Relaxed structures: PbSb2O6

In PbSb2O6, a fraction x of the Sb atoms was replaced by As. Every composition used one cell of 9 atoms with 2 of these sites, and the atoms and the lattice relaxed.

PbSbAsO6 (P312), relaxed in r2SCAN+rVV10 (VASP):
{"group": "P312", "cell": {"a": 5.106, "c": 5.406}, "sites": [["As", "1b", 0, 0, 0.5], ["O", "6l", 0.3131, 0.0378, 0.3025], ["Pb", "1c", "1/3", "2/3", 0], ["Sb", "1f", "2/3", "1/3", 0.5]]}
